Computed properties of FeCuGe (Cmcm)

This crystal was derived from FeNiSi (P63/mmc) by replacing Ni by Cu, then replacing Si by Ge.

The geometry is from PBEsol (420 eV cutoff) under symmetry constraints. Values from the hybrid HSE06, the machine-learned potential SevenNet-0 and r2SCAN follow a separate relaxation.

Computing times, on virtual CPUs of a shared AMD EPYC server
Method | k-points | One run
PBEsol | 9×7×5 | 2.3 min on 1 CPU
r2SCAN | 9×7×5 | 72 s on 2 CPUs
HSEsol | 9×7×5 | 74 s on 16 CPUs
HSE06 | 9×7×5 | 89 s on 16 CPUs
SevenNet-0 | n/a | under 1 s on 1 CPU
PBEsol+DMFT (w2dynamics) | 12×12×8 | not given
One run is the wall time to compute the 12-atom cell from scratch, at fixed geometry with those k-points, plus any analysis of its bands, orbitals and charges, which differs between methods. DMFT's k-points and times are for primitive cells, which can have fewer atoms, and one run covers its bands and all the iterations of its loop.

The relaxed crystal lies within 0.1 Å of the higher symmetry P63/mmc. In a test of crystals so near a higher symmetry, about one in twenty had stopped over 1 meV per atom short of its minimum. HSE06 tends to make a metal's bands too wide and its moments too large, so a GGA is often nearer to measurement. The density of states is a broadened average over interpolated bands, and can be 20% or more from the value at the Fermi level itself. Bulk FeCuGe was computed with one antiparallel order, which can lower its symmetry. At its relaxed geometry under PBEsol, the parallel order ends about 75 meV per magnetic atom higher, and no other order was tried.

Orthorhombic, Cmcm (No. 63), with a = 4.059 Å, b = 7.022 Å, c = 5.099 Å
Ge 4c (0, 0.332, 1/4)
Fe 4a (0, 0, 0)
Cu 4c (0, 0.665, 1/4)

Method | Formation energy (eV/atom) | Volume per atom (Å³) | Density of states within 0.4 eV of E_F (states/eV per atom)
PBEsol | 0.031 | 12.11 | 0.60
HSE06 | 0.043 | 13.55 | 0.26
SevenNet-0 | 0.055 | 13.10 | n/a
r2SCAN | 0.127 | 12.85 | 0.46

It has no band gap in PBEsol, and the states at the Fermi level are mainly Fe d. It has none in HSEsol or HSE06 either. Dynamical mean-field theory (PBEsol+DMFT in w2dynamics; U = 6.6 eV and J = 0.82 eV on Fe d) describes the paramagnet at 600 K. Such results depend on U and J. The paramagnet is a metal whose quasiparticles are damped, so its mass enhancement is rough. It has a mass enhancement of 3.0 and unscreened d moments of up to 1.3 μB.

At 0 K, SevenNet-0 finds it unstable, with imaginary vibration at the zone centre (down to 68i cm⁻¹). In PBEsol it is unstable against its elements.